Relaxed structures: SrLaAgIn

Films of SrLaAgIn with (110) faces were cut to different thicknesses. Each has the bulk's composition, and bare surfaces. The in-plane lattice was held at the bulk's, and all atoms relaxed.

The (110) surface of SrLaAgIn (F-43m), 5.5 Å film, relaxed in r2SCAN:
8
Lattice="7.8668 0 0 0 5.5627 0 0 0 15.7385" pbc="T T F"
Sr 3.902 2.781 5.959
In 1.548 0 6.557
Ag 6.381 0 6.831
La 7.836 2.781 7.044
La 3.902 0 8.695
Ag 2.447 2.781 8.907
In 5.482 2.781 9.182
Sr 7.836 0 9.779

The (110) surface of SrLaAgIn (F-43m), 5.5 Å film, relaxed in PBEsol:
8
Lattice="7.7449 0 0 0 5.4764 0 0 0 15.7385" pbc="T T F"
Sr 3.866 2.738 5.988
In 1.523 0 6.56
Ag 6.27 0 6.873
La 7.703 2.738 7.035
La 3.831 0 8.704
Ag 2.398 2.738 8.865
In 5.396 2.738 9.178
Sr 7.738 0 9.75

The (110) surface of SrLaAgIn (F-43m), 8.2 Å film, relaxed in r2SCAN:
12
Lattice="7.8668 0 0 0 5.5627 0 0 0 18.4769" pbc="T T F"
Sr 3.908 2.781 6.233
In 1.834 0 6.357
La 0.074 2.781 6.71
Ag 5.954 0 6.849
Sr 0.066 0 9.238
La 3.832 0 9.238
Ag 2.209 2.781 9.238
In 5.754 2.781 9.238
Ag 5.954 0 11.627
La 0.074 2.781 11.767
In 1.834 0 12.12
Sr 3.908 2.781 12.244

The (110) surface of SrLaAgIn (F-43m), 8.2 Å film, relaxed in PBEsol:
12
Lattice="7.7449 0 0 0 5.4764 0 0 0 18.4769" pbc="T T F"
Sr 3.868 2.738 6.257
In 1.807 0 6.403
La 0.059 2.738 6.769
Ag 5.863 0 6.892
Sr 0.069 0 9.238
La 3.766 0 9.238
Ag 2.179 2.738 9.238
In 5.643 2.738 9.238
Ag 5.863 0 11.585
La 0.059 2.738 11.708
In 1.807 0 12.074
Sr 3.868 2.738 12.22

The (110) surface of SrLaAgIn (F-43m), 11.0 Å film, relaxed in r2SCAN:
16
Lattice="7.8668 0 0 0 5.5627 0 0 0 21.2154" pbc="T T F"
Sr 3.944 2.781 6.073
In 1.834 0 6.488
La 0.032 2.781 6.605
Ag 6.012 0 6.842
Ag 2.197 2.781 8.868
In 5.738 2.781 8.965
La 3.855 0 9.201
Sr 7.855 0 9.383
Sr 3.921 2.781 11.833
La 7.788 2.781 12.015
In 1.805 0 12.25
Ag 6.13 0 12.347
Ag 2.079 2.781 14.374
La 3.966 0 14.611
In 5.767 2.781 14.728
Sr 0.011 0 15.142

The (110) surface of SrLaAgIn (F-43m), 11.0 Å film, relaxed in PBEsol:
16
Lattice="7.7449 0 0 0 5.4764 0 0 0 21.2154" pbc="T T F"
Sr 3.896 2.738 6.105
In 1.827 0 6.573
La 0.026 2.738 6.645
Ag 5.892 0 6.932
Ag 2.17 2.738 8.858
In 5.634 2.738 8.969
La 3.795 0 9.272
Sr 7.74 0 9.403
Sr 3.868 2.738 11.813
La 7.668 2.738 11.943
In 1.761 0 12.246
Ag 6.042 0 12.357
Ag 2.02 2.738 14.284
La 3.898 0 14.571
In 5.7 2.738 14.642
Sr 0.023 0 15.11
